Relaxed structures: Ti2VCN2

One point defect at a time was put into Ti2VCN2: C vacancy; N vacancy (next to 5 Ti and 1 V); V vacancy. The perfect cell has 30 atoms. Its lattice was held, and the atoms relaxed.

Ti2VCN2 (I4mm), relaxed in vdW-DF2 (VASP):
{"group": "I4mm", "cell": {"a": 3.043, "c": 12.97}, "sites": [["C", "2a", 0, 0, 0.8342], ["N", "2a", 0, 0, 0.1648], ["N", "2a", 0, 0, 0.5009], ["Ti", "2a", 0, 0, 0.3374], ["Ti", "2a", 0, 0, 0.669], ["V", "2a", 0, 0, 0.9938]]}

A neutral C vacancy in Ti2VCN2 (I4mm), 30-atom cell, relaxed in r2SCAN (our DFT code):
{"group": "I4", "cell": {"a": 6.66, "c": 12.682}, "sites": [["C", "8c", 0.0986, 0.3034, 0.8649], ["N", "2a", 0, 0, 0.0337], ["N", "2a", 0, 0, 0.7009], ["N", "8c", 0.0995, 0.2982, 0.5356], ["N", "8c", 0.1078, 0.2878, 0.1996], ["Ti", "2a", 0, 0, 0.5507], ["Ti", "2a", 0, 0, 0.8601], ["Ti", "8c", 0.102, 0.3007, 0.0323], ["Ti", "8c", 0.1052, 0.305, 0.3632], ["V", "2a", 0, 0, 0.195], ["V", "8c", 0.0871, 0.3284, 0.703]]}

A neutral C vacancy in Ti2VCN2 (I4mm), 30-atom cell, relaxed in PBEsol (our DFT code):
{"group": "I4", "cell": {"a": 6.616, "c": 12.588}, "sites": [["C", "8c", 0.0992, 0.3027, 0.8652], ["N", "2a", 0, 0, 0.0344], ["N", "2a", 0, 0, 0.7014], ["N", "8c", 0.1, 0.2978, 0.5349], ["N", "8c", 0.1049, 0.2941, 0.1997], ["Ti", "2a", 0, 0, 0.5484], ["Ti", "2a", 0, 0, 0.8621], ["Ti", "8c", 0.1014, 0.3017, 0.0322], ["Ti", "8c", 0.1048, 0.3053, 0.3633], ["V", "2a", 0, 0, 0.1943], ["V", "8c", 0.096, 0.3163, 0.7032]]}

A neutral C vacancy in Ti2VCN2 (I4mm), 30-atom cell, relaxed in vdW-DF2 (VASP):
{"group": "I4", "cell": {"a": 6.803, "c": 12.97}, "sites": [["C", "8c", 0.099, 0.3034, 0.8652], ["N", "2a", 0, 0, 0.0336], ["N", "2a", 0, 0, 0.7012], ["N", "8c", 0.0992, 0.2978, 0.535], ["N", "8c", 0.1073, 0.2883, 0.1997], ["Ti", "2a", 0, 0, 0.5516], ["Ti", "2a", 0, 0, 0.8595], ["Ti", "8c", 0.1027, 0.3007, 0.0312], ["Ti", "8c", 0.1055, 0.3056, 0.3632], ["V", "2a", 0, 0, 0.1958], ["V", "8c", 0.0883, 0.328, 0.704]]}

A neutral N vacancy (next to 5 Ti and 1 V) in Ti2VCN2 (I4mm), 30-atom cell, relaxed in r2SCAN (our DFT code):
{"group": "I4", "cell": {"a": 6.66, "c": 12.682}, "sites": [["C", "2a", 0, 0, 0.7653], ["C", "8c", 0.0993, 0.2996, 0.2656], ["N", "2a", 0, 0, 0.0986], ["N", "8c", 0.1011, 0.3024, 0.9361], ["N", "8c", 0.1032, 0.2926, 0.5982], ["Ti", "2a", 0, 0, 0.2538], ["Ti", "2a", 0, 0, 0.9356], ["Ti", "8c", 0.1005, 0.3008, 0.7631], ["Ti", "8c", 0.1076, 0.3112, 0.4335], ["V", "2a", 0, 0, 0.6073], ["V", "8c", 0.0899, 0.3131, 0.1045]]}

A neutral N vacancy (next to 5 Ti and 1 V) in Ti2VCN2 (I4mm), 30-atom cell, relaxed in PBEsol (our DFT code):
{"group": "I4", "cell": {"a": 6.616, "c": 12.588}, "sites": [["C", "2a", 0, 0, 0.7651], ["C", "8c", 0.0994, 0.2994, 0.2654], ["N", "2a", 0, 0, 0.099], ["N", "8c", 0.1012, 0.3022, 0.9358], ["N", "8c", 0.1032, 0.2935, 0.5985], ["Ti", "2a", 0, 0, 0.2545], ["Ti", "2a", 0, 0, 0.9354], ["Ti", "8c", 0.1008, 0.301, 0.7635], ["Ti", "8c", 0.1075, 0.3115, 0.4338], ["V", "2a", 0, 0, 0.6076], ["V", "8c", 0.0926, 0.3117, 0.1037]]}

A neutral N vacancy (next to 5 Ti and 1 V) in Ti2VCN2 (I4mm), 30-atom cell, relaxed in vdW-DF2 (VASP):
{"group": "I4", "cell": {"a": 6.803, "c": 12.97}, "sites": [["C", "2a", 0, 0, 0.7658], ["C", "8c", 0.0992, 0.2995, 0.2659], ["N", "2a", 0, 0, 0.0988], ["N", "8c", 0.1014, 0.3028, 0.9358], ["N", "8c", 0.1035, 0.2919, 0.5981], ["Ti", "2a", 0, 0, 0.2532], ["Ti", "2a", 0, 0, 0.9356], ["Ti", "8c", 0.1007, 0.3007, 0.763], ["Ti", "8c", 0.1084, 0.3115, 0.4329], ["V", "2a", 0, 0, 0.6078], ["V", "8c", 0.0897, 0.3154, 0.1052]]}

A neutral V vacancy in Ti2VCN2 (I4mm), 30-atom cell, relaxed in r2SCAN (our DFT code):
{"group": "I4", "cell": {"a": 6.66, "c": 12.682}, "sites": [["C", "2a", 0, 0, 0.3748], ["C", "8c", 0.1007, 0.3003, 0.8639], ["N", "2a", 0, 0, 0.0288], ["N", "2a", 0, 0, 0.6994], ["N", "8c", 0.0996, 0.3002, 0.5369], ["N", "8c", 0.1, 0.3067, 0.1991], ["Ti", "2a", 0, 0, 0.5394], ["Ti", "2a", 0, 0, 0.8569], ["Ti", "8c", 0.0971, 0.2939, 0.0346], ["Ti", "8c", 0.0976, 0.2954, 0.3621], ["V", "8c", 0.1285, 0.3137, 0.7024]]}

A neutral V vacancy in Ti2VCN2 (I4mm), 30-atom cell, relaxed in PBEsol (our DFT code):
{"group": "I4", "cell": {"a": 6.616, "c": 12.588}, "sites": [["C", "2a", 0, 0, 0.3733], ["C", "8c", 0.1004, 0.3003, 0.8638], ["N", "2a", 0, 0, 0.0297], ["N", "2a", 0, 0, 0.6994], ["N", "8c", 0.0993, 0.3001, 0.5366], ["N", "8c", 0.1003, 0.3062, 0.1993], ["Ti", "2a", 0, 0, 0.5391], ["Ti", "2a", 0, 0, 0.8578], ["Ti", "8c", 0.0973, 0.2942, 0.0347], ["Ti", "8c", 0.098, 0.2959, 0.3628], ["V", "8c", 0.1255, 0.313, 0.7019]]}

A neutral V vacancy in Ti2VCN2 (I4mm), 30-atom cell, relaxed in vdW-DF2 (VASP):
{"group": "I4", "cell": {"a": 6.803, "c": 12.97}, "sites": [["C", "2a", 0, 0, 0.3761], ["C", "8c", 0.1011, 0.3004, 0.8639], ["N", "2a", 0, 0, 0.0276], ["N", "2a", 0, 0, 0.6996], ["N", "8c", 0.0997, 0.3061, 0.1992], ["N", "8c", 0.0999, 0.3003, 0.5368], ["Ti", "2a", 0, 0, 0.5405], ["Ti", "2a", 0, 0, 0.8555], ["Ti", "8c", 0.0966, 0.2931, 0.0338], ["Ti", "8c", 0.0972, 0.2945, 0.3623], ["V", "8c", 0.1318, 0.3151, 0.703]]}
